Relaxed structures: Ga6P5As

One point defect at a time was put into Ga6P5As: P vacancy (site 3 of 5); As vacancy; H interstitial. The perfect cell has 48 atoms. Its lattice was held, and the atoms relaxed.

A neutral P vacancy (site 3 of 5) in Ga6P5As (P3m1), 48-atom cell, spin-polarized, relaxed in PBEsol:
{"group": "P3m1", "cell": {"a": 7.744, "c": 18.955}, "sites": [["As", "1c", "2/3", "1/3", 0.2969], ["As", "3d", 0.1665, 0.333, 0.292], ["Ga", "1a", 0, 0, 0.5248], ["Ga", "1a", 0, 0, 0.997], ["Ga", "1b", "1/3", "2/3", 0.3383], ["Ga", "1b", "1/3", "2/3", 0.8275], ["Ga", "1c", "2/3", "1/3", 0.1655], ["Ga", "1c", "2/3", "1/3", 0.6666], ["Ga", "3d", 0.0002, 0.5001, 0.997], ["Ga", "3d", 0.1639, 0.3278, 0.6616], ["Ga", "3d", 0.1665, 0.333, 0.1629], ["Ga", "3d", 0.328, 0.164, 0.3411], ["Ga", "3d", 0.3327, 0.1663, 0.8309], ["Ga", "3d", 0.5014, 0.0029, 0.501], ["P", "1a", 0, 0, 0.1216], ["P", "1b", "1/3", "2/3", 0.462], ["P", "1b", "1/3", "2/3", 0.9547], ["P", "1c", "2/3", "1/3", 0.7908], ["P", "3d", 0.1647, 0.3294, 0.7873], ["P", "3d", 0.323, 0.1615, 0.4661], ["P", "3d", 0.3329, 0.1665, 0.9556], ["P", "3d", 0.5005, 0.0009, 0.1222], ["P", "3d", 0.5007, 0.0015, 0.6249]]}

A neutral As vacancy in Ga6P5As (P3m1), 48-atom cell, spin-polarized, relaxed in PBEsol:
{"group": "P3m1", "cell": {"a": 7.744, "c": 18.955}, "sites": [["As", "3d", 0.0035, 0.5018, 0.2924], ["Ga", "1a", 0, 0, 0.1707], ["Ga", "1a", 0, 0, 0.667], ["Ga", "1b", "1/3", "2/3", 0.4958], ["Ga", "1b", "1/3", "2/3", 0.9989], ["Ga", "1c", "2/3", "1/3", 0.3357], ["Ga", "1c", "2/3", "1/3", 0.8342], ["Ga", "3d", 0.0003, 0.5001, 0.1645], ["Ga", "3d", 0.0011, 0.5005, 0.6667], ["Ga", "3d", 0.1507, 0.3015, 0.3317], ["Ga", "3d", 0.1665, 0.333, 0.833], ["Ga", "3d", 0.3298, 0.1649, 0.0001], ["Ga", "3d", 0.333, 0.1665, 0.5013], ["P", "1a", 0, 0, 0.7917], ["P", "1b", "1/3", "2/3", 0.1229], ["P", "1b", "1/3", "2/3", 0.6237], ["P", "1c", "2/3", "1/3", 0.4605], ["P", "1c", "2/3", "1/3", 0.9606], ["P", "3d", 0.1641, 0.3282, 0.4576], ["P", "3d", 0.1667, 0.3333, 0.9578], ["P", "3d", 0.3305, 0.1652, 0.1258], ["P", "3d", 0.3332, 0.1666, 0.6261], ["P", "3d", 0.5001, 0.0002, 0.792]]}

A neutral H interstitial in Ga6P5As (P3m1), 48-atom cell, spin-polarized, relaxed in PBEsol:
49
Lattice="7.744 0 0 -3.872 6.7065 0 0 0 18.9551" pbc="T T T"
P 3.881 6.362 2.171
P 1.981 3.317 2.275
P 5.732 3.374 2.273
P 0.021 6.675 2.293
H -0.124 1.061 2.608
Ga 3.873 2.188 3.086
Ga 1.898 5.509 3.084
Ga -1.876 5.564 3.1
Ga -0.027 2.773 3.276
As 3.876 2.234 5.52
As -1.923 5.579 5.53
As 1.939 5.577 5.518
As 0.002 2.246 5.611
Ga 1.958 1.106 6.411
Ga 5.792 1.101 6.408
Ga 3.877 4.469 6.403
Ga 0.011 4.489 6.458
P 3.875 4.456 8.748
P 1.938 1.108 8.754
P 5.808 1.104 8.752
P 0.002 4.474 8.79
Ga 3.873 0.002 9.543
Ga 1.94 3.341 9.528
Ga 5.808 3.338 9.525
Ga 3.874 6.691 9.52
P 1.941 3.328 11.878
P 5.81 3.326 11.875
P 0.002 6.684 11.884
P 3.875 6.681 11.874
Ga 0.003 2.209 12.643
Ga 3.876 2.208 12.641
Ga -1.933 5.561 12.642
Ga 1.937 5.564 12.644
P 0.005 2.197 14.997
P 3.877 2.187 14.984
P -1.932 5.549 14.992
P 1.938 5.552 14.994
Ga 3.874 4.421 15.734
Ga 1.941 1.076 15.755
Ga 5.813 1.08 15.76
Ga 0.004 4.434 15.76
P 1.94 1.069 18.113
P 5.813 1.074 18.119
P 0.003 4.435 18.119
P 3.87 4.392 18.077
Ga 3.876 6.622 18.792
Ga 1.931 3.304 18.873
Ga 5.813 3.314 18.873
Ga 0.004 6.668 18.89
